Relaxed structures: CrCoPt2

One point defect at a time was put into CrCoPt2: Pt-on-Cr antisite; Co vacancy; Co-on-Pt antisite. The perfect cell has 32 atoms. Its lattice was held, and the atoms relaxed.

A neutral Pt-on-Cr antisite in CrCoPt2 (P4/mmm), 32-atom cell, spin-polarized, relaxed in PBEsol (doubtful):
{"group": "I4/mmm", "cell": {"a": 7.58, "c": 14.72}, "sites": [["Co", "8f", 0.25, 0.25, 0.25], ["Co", "8h", 0.2487, 0.2487, 0.5], ["Cr", "2b", 0, 0, 0.5], ["Cr", "4c", 0, 0.5, 0], ["Cr", "4d", 0, 0.5, 0.25], ["Cr", "4e", 0, 0, 0.2505], ["Pt", "2a", 0, 0, 0], ["Pt", "16n", 0, 0.2491, 0.3756], ["Pt", "16n", 0, 0.2536, 0.1285]]}

A neutral Co vacancy in CrCoPt2 (P4/mmm), 32-atom cell, spin-polarized, relaxed in PBEsol (doubtful):
{"group": "I4/mmm", "cell": {"a": 7.58, "c": 14.72}, "sites": [["Co", "2a", 0, 0, 0], ["Co", "4c", 0, 0.5, 0], ["Co", "4d", 0, 0.5, 0.25], ["Co", "4e", 0, 0, 0.2511], ["Cr", "8f", 0.25, 0.25, 0.25], ["Cr", "8h", 0.25, 0.25, 0], ["Pt", "16n", 0, 0.2486, 0.3759], ["Pt", "16n", 0, 0.2505, 0.1253]]}

A neutral Co-on-Pt antisite in CrCoPt2 (P4/mmm), 32-atom cell, spin-polarized, relaxed in PBEsol (doubtful):
{"group": "Immm", "cell": {"a": 7.58, "b": 7.58, "c": 14.72}, "sites": [["Co", "2b", 0, 0.5, 0.5], ["Co", "8l", 0, 0.2497, 0.1245], ["Co", "8l", 0, 0.2564, 0.3765], ["Cr", "8m", 0.2447, 0.5, 0.3764], ["Cr", "8m", 0.2499, 0.5, 0.1246], ["Pt", "2a", 0, 0, 0], ["Pt", "2c", 0, 0, 0.5], ["Pt", "2d", 0, 0.5, 0], ["Pt", "4i", 0, 0, 0.2498], ["Pt", "4j", 0, 0.5, 0.2495], ["Pt", "8k", 0.25, 0.25, 0.25], ["Pt", "8n", 0.2449, 0.2557, 0.5]]}
